Relaxed structures: Al4PAs3

Biaxial strain was applied to Al4PAs3 in the (001) plane. Positive strain is tensile. The atoms and the rest of the lattice relaxed, so that the only stress is the imposed one.

Al4PAs3 (Amm2), +0.75% biaxial strain in the (001) plane, relaxed in PBE (GPAW):
{"group": "Amm2", "cell": {"a": 4.047, "b": 8.091, "c": 11.268}, "sites": [["Al", "2a", 0, 0, 0.5002], ["Al", "2a", 0, 0, 0.9953], ["Al", "4e", 0.5, 0.2447, 0.7523], ["As", "2b", 0.5, 0, 0.3746], ["As", "4d", 0, 0.2495, 0.1251], ["P", "2b", 0.5, 0, 0.8753]]}

Al4PAs3 (Amm2), +0.75% biaxial strain in the (001) plane, relaxed in PBEsol (VASP):
{"group": "Amm2", "cell": {"a": 4.012, "b": 8.02, "c": 11.159}, "sites": [["Al", "2a", 0, 0, 0.5002], ["Al", "2a", 0, 0, 0.9954], ["Al", "4e", 0.5, 0.2448, 0.7522], ["As", "2b", 0.5, 0, 0.3745], ["As", "4d", 0, 0.2494, 0.1251], ["P", "2b", 0.5, 0, 0.8754]]}

Al4PAs3 (Amm2), +1.5% biaxial strain in the (001) plane, relaxed in PBE (GPAW):
{"group": "Amm2", "cell": {"a": 4.077, "b": 8.152, "c": 11.185}, "sites": [["Al", "2a", 0, 0, 0.5001], ["Al", "2a", 0, 0, 0.9953], ["Al", "4e", 0.5, 0.2446, 0.7523], ["As", "2b", 0.5, 0, 0.3745], ["As", "4d", 0, 0.2497, 0.1251], ["P", "2b", 0.5, 0, 0.8754]]}

Al4PAs3 (Amm2), +1.5% biaxial strain in the (001) plane, relaxed in PBEsol (VASP):
{"group": "Amm2", "cell": {"a": 4.042, "b": 8.08, "c": 11.07}, "sites": [["Al", "2a", 0, 0, 0.5001], ["Al", "2a", 0, 0, 0.9954], ["Al", "4e", 0.5, 0.2447, 0.7522], ["As", "2b", 0.5, 0, 0.3744], ["As", "4d", 0, 0.2496, 0.1251], ["P", "2b", 0.5, 0, 0.8755]]}

Al4PAs3 (Amm2), +2.25% biaxial strain in the (001) plane, relaxed in PBE (GPAW):
{"group": "Amm2", "cell": {"a": 4.107, "b": 8.212, "c": 11.101}, "sites": [["Al", "2a", 0, 0, 0.5], ["Al", "2a", 0, 0, 0.9954], ["Al", "4e", 0.5, 0.2445, 0.7523], ["As", "2b", 0.5, 0, 0.3744], ["As", "4d", 0, 0.2498, 0.1251], ["P", "2b", 0.5, 0, 0.8754]]}

Al4PAs3 (Amm2), +2.25% biaxial strain in the (001) plane, relaxed in PBEsol (VASP):
{"group": "Amm2", "cell": {"a": 4.072, "b": 8.14, "c": 10.98}, "sites": [["Al", "2a", 0, 0, 0.5], ["Al", "2a", 0, 0, 0.9955], ["Al", "4e", 0.5, 0.2446, 0.7523], ["As", "2b", 0.5, 0, 0.3743], ["As", "4d", 0, 0.2497, 0.1251], ["P", "2b", 0.5, 0, 0.8755]]}

Al4PAs3 (Amm2), +2.25% biaxial strain in the (001) plane, other dimensions held, relaxed in PBE (GPAW):
{"group": "Amm2", "cell": {"a": 4.107, "b": 8.212, "c": 11.349}, "sites": [["Al", "2a", 0, 0, 0.5001], ["Al", "2a", 0, 0, 0.9954], ["Al", "4e", 0.5, 0.2447, 0.7523], ["As", "2b", 0.5, 0, 0.3747], ["As", "4d", 0, 0.2498, 0.1251], ["P", "2b", 0.5, 0, 0.8752]]}

Al4PAs3 (Amm2), +2.25% biaxial strain in the (001) plane, other dimensions held, relaxed in PBEsol (VASP):
{"group": "Amm2", "cell": {"a": 4.072, "b": 8.14, "c": 11.245}, "sites": [["Al", "2a", 0, 0, 0.5001], ["Al", "2a", 0, 0, 0.9955], ["Al", "4e", 0.5, 0.2448, 0.7522], ["As", "2b", 0.5, 0, 0.3746], ["As", "4d", 0, 0.2497, 0.1251], ["P", "2b", 0.5, 0, 0.8753]]}
